Orthorhombic Hf3V2Ga6 from first principles

The starting structure is Materials Project mp-1191713.

Method
VASP relaxed the atoms and the lattice in PBE, with PBE PAW potentials (V_pv, Ga_d, Hf_pv), a 520 eV cutoff, Gaussian smearing of 0.1 eV and 5×3×4 k-points along the computed cell's own vectors. The spins are collinear and spin–orbit coupling is left out, so no moment has an orbital part. An atom's moment is the part within a sphere round it, so the atoms' moments needn't add up to the cell's.

Computing times, on virtual CPUs of a shared Intel Xeon server
Method | k-points | Work | Runs | Total CPU time
PBE (VASP) | 5×3×4 | 1 cell of 22 atoms, relaxed | 4 | 7.3 h
A total includes any relaxation, mostly from another method's geometry, and further runs for band edges, spin states, other properties or references, whose cells and meshes can differ.

The PBE formation energy is against the pure elements, each relaxed by the same method, and has no fitted corrections. In a test on known compounds, such values lay typically 0.05 eV per atom from measured enthalpies, and over 0.18 in one case of ten. It doesn't show whether the crystal is stable against other compounds.

Results
Net spin moment of the 22-atom cell: PBE gives 0.00 μB
Formation energy: PBE gives −0.413 eV/atom
Volume: PBE gives 16.87 Å³ per atom

In PBE the state given has no atom with a moment of 0.1 μB or more, and no gap or one of under 0.1 eV. Its spins started with sizes of 2.5 μB on V. The crystal was first relaxed from a start with parallel spins, and two other patterns of signs were then tried at that geometry. Both ended with much the same moments as the first. An order that wasn't tried may lie lower. The relaxation kept the symmetry of the atoms and their starting spins. Any distortions of under 0.02 Å were then averaged out.

Structure
The crystal is orthorhombic (Pmmn). Its 22-atom cell in fractional coordinates:
a, b, c = 5.392, 8.846, 7.779 Å; α, β, γ = 90°, 90°, 90°
V 0.25 0.25 0.5
V 0.25 0.75 0.5
V 0.75 0.25 0.5
V 0.75 0.75 0.5
Ga 0.5 0.1895 0.2282
Ga 0.5 0.8105 0.2282
Ga 0 0.3105 0.7718
Ga 0 0.6895 0.7718
Ga 0.5 0.5 0.6353
Ga 0 0 0.3647
Ga 0 0.5 0.4361
Ga 0.5 0 0.5639
Ga 0.2591 0.5 0.9632
Ga 0.7409 0.5 0.9632
Ga 0.2409 0 0.0368
Ga 0.7591 0 0.0368
Hf 0.5 0.7783 0.8455
Hf 0.5 0.2217 0.8455
Hf 0 0.7217 0.1545
Hf 0 0.2783 0.1545
Hf 0.5 0.5 0.2847
Hf 0 0 0.7153

Spin moments in μB, in the same order of atoms:
PBE: 0.00 0.00 0.00 0.00 0.00 0.00 0.00 0.00 0.00 0.00 0.00 0.00 0.00 0.00 0.00 0.00 0.00 0.00 0.00 0.00 0.00 0.00